Relaxed structures: HfZrO4

Hydrostatic pressure was applied to HfZrO4. The atoms and the lattice relaxed at each pressure.

HfZrO4 (R-3m), unstable to distortion according to a learned potential, relaxed in r2SCAN (VASP):
{"group": "R-3m", "cell": {"a": 3.58, "c": 17.535}, "sites": [["Hf", "3a", 0, 0, 0], ["O", "6c", 0, 0, 0.1241], ["O", "6c", 0, 0, 0.3741], ["Zr", "3b", 0, 0, 0.5]]}

HfZrO4 (R-3m), unstable to distortion according to a learned potential, relaxed in SCAN (VASP):
{"group": "R-3m", "cell": {"a": 3.572, "c": 17.492}, "sites": [["Hf", "3a", 0, 0, 0], ["O", "6c", 0, 0, 0.1239], ["O", "6c", 0, 0, 0.3739], ["Zr", "3b", 0, 0, 0.5]]}

HfZrO4 (R-3m), unstable to distortion according to a learned potential, relaxed in AM05 (SIESTA):
{"group": "R-3m", "cell": {"a": 3.575, "c": 17.539}, "sites": [["Hf", "3a", 0, 0, 0], ["O", "6c", 0, 0, 0.1242], ["O", "6c", 0, 0, 0.3743], ["Zr", "3b", 0, 0, 0.5]]}

HfZrO4 (R-3m), at 1.5 GPa, relaxed in r2SCAN (VASP):
{"group": "R-3m", "cell": {"a": 3.573, "c": 17.503}, "sites": [["Hf", "3a", 0, 0, 0], ["O", "6c", 0, 0, 0.1241], ["O", "6c", 0, 0, 0.3741], ["Zr", "3b", 0, 0, 0.5]]}

HfZrO4 (R-3m), at 1.5 GPa, relaxed in PBEsol (VASP):
{"group": "R-3m", "cell": {"a": 3.56, "c": 17.438}, "sites": [["Hf", "3a", 0, 0, 0], ["O", "6c", 0, 0, 0.1242], ["O", "6c", 0, 0, 0.3742], ["Zr", "3b", 0, 0, 0.5]]}

HfZrO4 (R-3m), at 1.5 GPa, relaxed in SCAN (VASP):
{"group": "R-3m", "cell": {"a": 3.565, "c": 17.46}, "sites": [["Hf", "3a", 0, 0, 0], ["O", "6c", 0, 0, 0.1239], ["O", "6c", 0, 0, 0.3739], ["Zr", "3b", 0, 0, 0.5]]}

HfZrO4 (R-3m), at 1.5 GPa, relaxed in AM05 (SIESTA):
{"group": "R-3m", "cell": {"a": 3.569, "c": 17.502}, "sites": [["Hf", "3a", 0, 0, 0], ["O", "6c", 0, 0, 0.1242], ["O", "6c", 0, 0, 0.3743], ["Zr", "3b", 0, 0, 0.5]]}

HfZrO4 (R-3m), at 3 GPa, relaxed in r2SCAN (VASP):
{"group": "R-3m", "cell": {"a": 3.567, "c": 17.471}, "sites": [["Hf", "3a", 0, 0, 0], ["O", "6c", 0, 0, 0.1241], ["O", "6c", 0, 0, 0.3741], ["Zr", "3b", 0, 0, 0.5]]}

HfZrO4 (R-3m), at 3 GPa, relaxed in PBEsol (VASP):
{"group": "R-3m", "cell": {"a": 3.553, "c": 17.406}, "sites": [["Hf", "3a", 0, 0, 0], ["O", "6c", 0, 0, 0.1242], ["O", "6c", 0, 0, 0.3742], ["Zr", "3b", 0, 0, 0.5]]}

HfZrO4 (R-3m), at 3 GPa, relaxed in SCAN (VASP):
{"group": "R-3m", "cell": {"a": 3.559, "c": 17.429}, "sites": [["Hf", "3a", 0, 0, 0], ["O", "6c", 0, 0, 0.1239], ["O", "6c", 0, 0, 0.3739], ["Zr", "3b", 0, 0, 0.5]]}

HfZrO4 (R-3m), at 3 GPa, relaxed in AM05 (SIESTA):
{"group": "R-3m", "cell": {"a": 3.562, "c": 17.463}, "sites": [["Hf", "3a", 0, 0, 0], ["O", "6c", 0, 0, 0.1242], ["O", "6c", 0, 0, 0.3743], ["Zr", "3b", 0, 0, 0.5]]}

HfZrO4 (R-3m), at 4.5 GPa, relaxed in r2SCAN (VASP):
{"group": "R-3m", "cell": {"a": 3.561, "c": 17.441}, "sites": [["Hf", "3a", 0, 0, 0], ["O", "6c", 0, 0, 0.1241], ["O", "6c", 0, 0, 0.3741], ["Zr", "3b", 0, 0, 0.5]]}

HfZrO4 (R-3m), at 4.5 GPa, relaxed in PBEsol (VASP):
{"group": "R-3m", "cell": {"a": 3.547, "c": 17.375}, "sites": [["Hf", "3a", 0, 0, 0], ["O", "6c", 0, 0, 0.1242], ["O", "6c", 0, 0, 0.3742], ["Zr", "3b", 0, 0, 0.5]]}

HfZrO4 (R-3m), at 4.5 GPa, relaxed in SCAN (VASP):
{"group": "R-3m", "cell": {"a": 3.553, "c": 17.399}, "sites": [["Hf", "3a", 0, 0, 0], ["O", "6c", 0, 0, 0.124], ["O", "6c", 0, 0, 0.3739], ["Zr", "3b", 0, 0, 0.5]]}

HfZrO4 (R-3m), at 4.5 GPa, relaxed in AM05 (SIESTA):
{"group": "R-3m", "cell": {"a": 3.555, "c": 17.429}, "sites": [["Hf", "3a", 0, 0, 0], ["O", "6c", 0, 0, 0.1242], ["O", "6c", 0, 0, 0.3743], ["Zr", "3b", 0, 0, 0.5]]}

HfZrO4 (R-3m), at 6 GPa, relaxed in r2SCAN (VASP):
{"group": "R-3m", "cell": {"a": 3.555, "c": 17.411}, "sites": [["Hf", "3a", 0, 0, 0], ["O", "6c", 0, 0, 0.1241], ["O", "6c", 0, 0, 0.3741], ["Zr", "3b", 0, 0, 0.5]]}

HfZrO4 (R-3m), at 6 GPa, relaxed in SCAN (VASP):
{"group": "R-3m", "cell": {"a": 3.547, "c": 17.369}, "sites": [["Hf", "3a", 0, 0, 0], ["O", "6c", 0, 0, 0.124], ["O", "6c", 0, 0, 0.3739], ["Zr", "3b", 0, 0, 0.5]]}

HfZrO4 (R-3m), at 6 GPa, relaxed in AM05 (SIESTA):
{"group": "R-3m", "cell": {"a": 3.549, "c": 17.394}, "sites": [["Hf", "3a", 0, 0, 0], ["O", "6c", 0, 0, 0.1242], ["O", "6c", 0, 0, 0.3743], ["Zr", "3b", 0, 0, 0.5]]}
